Relaxed structures: Cd3HgS2Se2

In Cd3HgS2Se2, one Hg atom in 4 was replaced by Li, Ga or In. All runs used one cell of 32 atoms, in which the atoms and the lattice relaxed.

Cd3HgS2Se2 (R3m), relaxed in r2SCAN+D4:
{"group": "R3m", "cell": {"a": 4.24, "c": 41.515}, "sites": [["Cd", "3a", 0, 0, 0.503], ["Cd", "3a", 0, 0, 0.75], ["Cd", "3a", 0, 0, 0.9967], ["Hg", "3a", 0, 0, 0.2501], ["S", "3a", 0, 0, 0.3119], ["S", "3a", 0, 0, 0.564], ["Se", "3a", 0, 0, 0.0606], ["Se", "3a", 0, 0, 0.8136]]}

Li substituting for Hg in Cd3HgS2Se2 (R3m), 1 in 4, relaxed in r2SCAN:
{"group": "R3m", "cell": {"a": 8.447, "c": 41.651}, "sites": [["Cd", "3a", 0, 0, 0.5048], ["Cd", "3a", 0, 0, 0.7505], ["Cd", "3a", 0, 0, 0.996], ["Cd", "9b", 0.0062, 0.5031, 0.9952], ["Cd", "9b", 0.1667, 0.3334, 0.8385], ["Cd", "9b", 0.1673, 0.3347, 0.0836], ["Hg", "9b", 0.1729, 0.3457, 0.582], ["Li", "3a", 0, 0, 0.2517], ["S", "3a", 0, 0, 0.3095], ["S", "3a", 0, 0, 0.5651], ["S", "9b", 0.0002, 0.5001, 0.3113], ["S", "9b", 0.1728, 0.3456, 0.8984], ["Se", "3a", 0, 0, 0.0605], ["Se", "3a", 0, 0, 0.8139], ["Se", "9b", 0.1667, 0.3334, 0.147], ["Se", "9b", 0.1669, 0.3339, 0.3933]]}

Li substituting for Hg in Cd3HgS2Se2 (R3m), 1 in 4, relaxed in PBEsol:
{"group": "R3m", "cell": {"a": 8.37, "c": 41.307}, "sites": [["Cd", "3a", 0, 0, 0.004], ["Cd", "3a", 0, 0, 0.2496], ["Cd", "3a", 0, 0, 0.4951], ["Cd", "9b", 0.0012, 0.5006, 0.2496], ["Cd", "9b", 0.1668, 0.3337, 0.8281], ["Cd", "9b", 0.1699, 0.3398, 0.3381], ["Hg", "9b", 0.0112, 0.5056, 0.7512], ["Li", "3a", 0, 0, 0.7487], ["S", "3a", 0, 0, 0.4349], ["S", "3a", 0, 0, 0.6907], ["S", "9b", 0.0117, 0.5058, 0.4349], ["S", "9b", 0.1669, 0.3338, 0.022], ["Se", "3a", 0, 0, 0.1862], ["Se", "3a", 0, 0, 0.9397], ["Se", "9b", 0.0004, 0.5002, 0.9402], ["Se", "9b", 0.1667, 0.3335, 0.5196]]}

Li substituting for Hg in Cd3HgS2Se2 (R3m), 1 in 4, relaxed in HSE06:
{"group": "R3m", "cell": {"a": 8.449, "c": 41.796}, "sites": [["Cd", "3a", 0, 0, 0.0041], ["Cd", "3a", 0, 0, 0.2497], ["Cd", "3a", 0, 0, 0.4951], ["Cd", "9b", 0.0011, 0.5006, 0.2497], ["Cd", "9b", 0.1668, 0.3336, 0.828], ["Cd", "9b", 0.1698, 0.3397, 0.3382], ["Hg", "9b", 0.0111, 0.5055, 0.751], ["Li", "3a", 0, 0, 0.7483], ["S", "3a", 0, 0, 0.4351], ["S", "3a", 0, 0, 0.6905], ["S", "9b", 0.0099, 0.5049, 0.435], ["S", "9b", 0.1668, 0.3336, 0.0221], ["Se", "3a", 0, 0, 0.1863], ["Se", "3a", 0, 0, 0.9396], ["Se", "9b", 0.0003, 0.5001, 0.9401], ["Se", "9b", 0.1668, 0.3335, 0.5197]]}

Ga substituting for Hg in Cd3HgS2Se2 (R3m), 1 in 4, relaxed in r2SCAN:
{"group": "R3m", "cell": {"a": 8.516, "c": 41.401}, "sites": [["Cd", "3a", 0, 0, 0.5016], ["Cd", "3a", 0, 0, 0.7516], ["Cd", "3a", 0, 0, 0.9968], ["Cd", "9b", 0.1667, 0.3335, 0.0829], ["Cd", "9b", 0.1677, 0.3354, 0.3293], ["Cd", "9b", 0.1695, 0.339, 0.8376], ["Ga", "3a", 0, 0, 0.2502], ["Hg", "9b", 0.0043, 0.5021, 0.2494], ["S", "3a", 0, 0, 0.3068], ["S", "3a", 0, 0, 0.5626], ["S", "9b", 0.1673, 0.3347, 0.6452], ["S", "9b", 0.1816, 0.3633, 0.8997], ["Se", "3a", 0, 0, 0.0606], ["Se", "3a", 0, 0, 0.8165], ["Se", "9b", 0.0014, 0.5007, 0.8134], ["Se", "9b", 0.1672, 0.3344, 0.3936]]}

Ga substituting for Hg in Cd3HgS2Se2 (R3m), 1 in 4, relaxed in PBEsol:
{"group": "R3m", "cell": {"a": 8.434, "c": 41.13}, "sites": [["Cd", "3a", 0, 0, 0.0032], ["Cd", "3a", 0, 0, 0.2486], ["Cd", "3a", 0, 0, 0.4983], ["Cd", "9b", 0.0003, 0.5001, 0.2503], ["Cd", "9b", 0.0013, 0.5007, 0.0039], ["Cd", "9b", 0.0048, 0.5024, 0.4957], ["Ga", "3a", 0, 0, 0.75], ["Hg", "9b", 0.1689, 0.3378, 0.0836], ["S", "3a", 0, 0, 0.4374], ["S", "3a", 0, 0, 0.6929], ["S", "9b", 0.0012, 0.5006, 0.6882], ["S", "9b", 0.0252, 0.5126, 0.4338], ["Se", "3a", 0, 0, 0.1839], ["Se", "3a", 0, 0, 0.9394], ["Se", "9b", 0.0009, 0.5004, 0.9398], ["Se", "9b", 0.1674, 0.3348, 0.52]]}

Ga substituting for Hg in Cd3HgS2Se2 (R3m), 1 in 4, relaxed in HSE06:
{"group": "R3m", "cell": {"a": 8.526, "c": 41.472}, "sites": [["Cd", "3a", 0, 0, 0.0032], ["Cd", "3a", 0, 0, 0.2488], ["Cd", "3a", 0, 0, 0.4985], ["Cd", "9b", 0, 0.5, 0.2504], ["Cd", "9b", 0.0019, 0.5009, 0.004], ["Cd", "9b", 0.0051, 0.5026, 0.4959], ["Ga", "3a", 0, 0, 0.75], ["Hg", "9b", 0.1698, 0.3397, 0.0835], ["S", "3a", 0, 0, 0.4373], ["S", "3a", 0, 0, 0.6934], ["S", "9b", 0.0013, 0.5006, 0.6883], ["S", "9b", 0.0277, 0.5139, 0.4336], ["Se", "3a", 0, 0, 0.1837], ["Se", "3a", 0, 0, 0.9393], ["Se", "9b", 0.0005, 0.5002, 0.9398], ["Se", "9b", 0.1674, 0.3347, 0.5198]]}

In substituting for Hg in Cd3HgS2Se2 (R3m), 1 in 4, relaxed in r2SCAN:
{"group": "R3m", "cell": {"a": 8.55, "c": 41.691}, "sites": [["Cd", "3a", 0, 0, 0.003], ["Cd", "3a", 0, 0, 0.2496], ["Cd", "3a", 0, 0, 0.4981], ["Cd", "9b", 0.0018, 0.5009, 0.4972], ["Cd", "9b", 0.0037, 0.5018, 0.0029], ["Cd", "9b", 0.167, 0.334, 0.5835], ["Hg", "9b", 0.1701, 0.3403, 0.0831], ["In", "3a", 0, 0, 0.7505], ["S", "3a", 0, 0, 0.4372], ["S", "3a", 0, 0, 0.6898], ["S", "9b", 0.0007, 0.5004, 0.6878], ["S", "9b", 0.0075, 0.5037, 0.4355], ["Se", "3a", 0, 0, 0.1855], ["Se", "3a", 0, 0, 0.9393], ["Se", "9b", 0.1667, 0.3334, 0.2725], ["Se", "9b", 0.167, 0.334, 0.5199]]}

In substituting for Hg in Cd3HgS2Se2 (R3m), 1 in 4, relaxed in PBEsol:
{"group": "R3m", "cell": {"a": 8.47, "c": 41.377}, "sites": [["Cd", "3a", 0, 0, 0.5021], ["Cd", "3a", 0, 0, 0.7504], ["Cd", "3a", 0, 0, 0.997], ["Cd", "9b", 0.0005, 0.5003, 0.7499], ["Cd", "9b", 0.1674, 0.3348, 0.8362], ["Cd", "9b", 0.1683, 0.3367, 0.3304], ["Hg", "9b", 0.0065, 0.5033, 0.2504], ["In", "3a", 0, 0, 0.2495], ["S", "3a", 0, 0, 0.3105], ["S", "3a", 0, 0, 0.563], ["S", "9b", 0.167, 0.334, 0.6455], ["S", "9b", 0.1688, 0.3376, 0.8977], ["Se", "3a", 0, 0, 0.0607], ["Se", "3a", 0, 0, 0.8143], ["Se", "9b", 0.0001, 0.5001, 0.0607], ["Se", "9b", 0.0005, 0.5003, 0.8134]]}

In substituting for Hg in Cd3HgS2Se2 (R3m), 1 in 4, relaxed in r2SCAN+D4:
{"group": "R3m", "cell": {"a": 8.518, "c": 41.518}, "sites": [["Cd", "3a", 0, 0, 0.5019], ["Cd", "3a", 0, 0, 0.7505], ["Cd", "3a", 0, 0, 0.9969], ["Cd", "9b", 0.0007, 0.5004, 0.7498], ["Cd", "9b", 0.1675, 0.3351, 0.8362], ["Cd", "9b", 0.1685, 0.3369, 0.3303], ["Hg", "9b", 0.0067, 0.5034, 0.2502], ["In", "3a", 0, 0, 0.2495], ["S", "3a", 0, 0, 0.3103], ["S", "3a", 0, 0, 0.5628], ["S", "9b", 0.167, 0.334, 0.6456], ["S", "9b", 0.1702, 0.3404, 0.8979], ["Se", "3a", 0, 0, 0.0607], ["Se", "3a", 0, 0, 0.8145], ["Se", "9b", 0.0001, 0.5, 0.0608], ["Se", "9b", 0.0007, 0.5003, 0.8134]]}

In substituting for Hg in Cd3HgS2Se2 (R3m), 1 in 4, relaxed in HSE06:
{"group": "R3m", "cell": {"a": 8.563, "c": 41.691}, "sites": [["Cd", "3a", 0, 0, 0.003], ["Cd", "3a", 0, 0, 0.2498], ["Cd", "3a", 0, 0, 0.4978], ["Cd", "9b", 0.0017, 0.5009, 0.4972], ["Cd", "9b", 0.0039, 0.502, 0.003], ["Cd", "9b", 0.1669, 0.3339, 0.5835], ["Hg", "9b", 0.17, 0.34, 0.0831], ["In", "3a", 0, 0, 0.7506], ["S", "3a", 0, 0, 0.4367], ["S", "3a", 0, 0, 0.6901], ["S", "9b", 0.0007, 0.5004, 0.688], ["S", "9b", 0.0072, 0.5036, 0.4352], ["Se", "3a", 0, 0, 0.1855], ["Se", "3a", 0, 0, 0.9392], ["Se", "9b", 0.1668, 0.3336, 0.2726], ["Se", "9b", 0.1668, 0.3337, 0.5198]]}
